Relaxed structures: Co3Ni5

In Co3Ni5, a fraction x of the Co atoms was replaced by Fe. Every composition used one cell of 8 atoms with 3 of these sites, and the atoms and the lattice relaxed.

Co3Ni5 (Cmmm), spin-polarized, relaxed in HSE06:
{"group": "Cmmm", "cell": {"a": 6.988, "b": 7.279, "c": 3.498}, "sites": [["Co", "2a", 0, 0, 0], ["Co", "4h", 0.2489, 0.5, 0.5], ["Ni", "2b", 0, 0.5, 0], ["Ni", "4e", 0.25, 0.25, 0], ["Ni", "4j", 0, 0.2499, 0.5]]}

FeCo2Ni5 (Cmmm), spin-polarized, relaxed in HSE06:
{"group": "Cmmm", "cell": {"a": 7.006, "b": 7.299, "c": 3.546}, "sites": [["Co", "4h", 0.2421, 0.5, 0.5], ["Fe", "2a", 0, 0, 0], ["Ni", "2b", 0, 0.5, 0], ["Ni", "4e", 0.25, 0.25, 0], ["Ni", "4j", 0, 0.2466, 0.5]]}

Fe2CoNi5 (Cmmm), spin-polarized, relaxed in PBEsol:
{"group": "Cmmm", "cell": {"a": 6.926, "b": 7.046, "c": 3.471}, "sites": [["Co", "2a", 0, 0, 0], ["Fe", "4h", 0.2473, 0, 0.5], ["Ni", "2b", 0, 0.5, 0], ["Ni", "4e", 0.25, 0.25, 0], ["Ni", "4j", 0, 0.2506, 0.5]]}

Fe2CoNi5 (Cmmm), spin-polarized, relaxed in HSE06:
{"group": "Cmmm", "cell": {"a": 7.081, "b": 7.182, "c": 3.593}, "sites": [["Co", "2a", 0, 0, 0], ["Fe", "4h", 0.247, 0.5, 0.5], ["Ni", "2b", 0, 0.5, 0], ["Ni", "4e", 0.25, 0.25, 0], ["Ni", "4j", 0, 0.2502, 0.5]]}

Fe3Ni5 (Cmmm), spin-polarized, relaxed in HSE06:
{"group": "Cmmm", "cell": {"a": 7.065, "b": 7.23, "c": 3.579}, "sites": [["Fe", "2a", 0, 0, 0], ["Fe", "4j", 0, 0.2536, 0.5], ["Ni", "2b", 0, 0.5, 0], ["Ni", "4e", 0.25, 0.25, 0], ["Ni", "4h", 0.248, 0.5, 0.5]]}
